Relaxed structures: MnPdNiAl

Films of MnPdNiAl with (110) faces were cut to different thicknesses. Each has the bulk's composition, and bare surfaces. The in-plane lattice was held at the bulk's, and all atoms relaxed.

The (110) surface of MnPdNiAl (P4mm), 4.2 Å film, spin-polarized, relaxed in PBE (GPAW):
8
Lattice="6.168 0 0 0 4.1933 0 0 0 15.0863" pbc="T T F"
Al 4.706 0 6.38
Mn 1.425 0 6.499
Pd 3.21 2.097 6.555
Ni 6.079 2.097 6.691
Ni 6.079 0 8.395
Pd 3.21 0 8.531
Mn 1.425 2.097 8.587
Al 4.706 2.097 8.707

The (110) surface of MnPdNiAl (P4mm), 6.3 Å film, spin-polarized, relaxed in PBE (GPAW):
12
Lattice="6.168 0 0 0 4.1933 0 0 0 17.1726" pbc="T T F"
Al 4.739 0 6.412
Mn 1.393 0 6.473
Pd 3.216 2.097 6.532
Ni 6.09 2.097 6.671
Pd 3.122 0 8.586
Ni 6.146 0 8.586
Mn 1.435 2.097 8.586
Al 4.68 2.097 8.586
Ni 6.09 2.097 10.501
Pd 3.216 2.097 10.641
Mn 1.393 0 10.7
Al 4.739 0 10.761

The (110) surface of MnPdNiAl (P4mm), 8.3 Å film, spin-polarized, relaxed in PBE (GPAW):
16
Lattice="6.168 0 0 0 4.1933 0 0 0 19.2589" pbc="T T F"
Mn 1.391 0 6.438
Al 4.735 0 6.383
Pd 3.233 2.097 6.542
Ni 6.065 2.097 6.667
Pd 3.127 0 8.568
Ni 6.157 0 8.588
Mn 1.426 2.097 8.554
Al 4.705 2.097 8.627
Al 4.705 0 10.632
Mn 1.426 0 10.705
Pd 3.127 2.097 10.691
Ni 6.157 2.097 10.671
Ni 6.065 0 12.592
Pd 3.233 0 12.717
Mn 1.391 2.097 12.821
Al 4.735 2.097 12.876
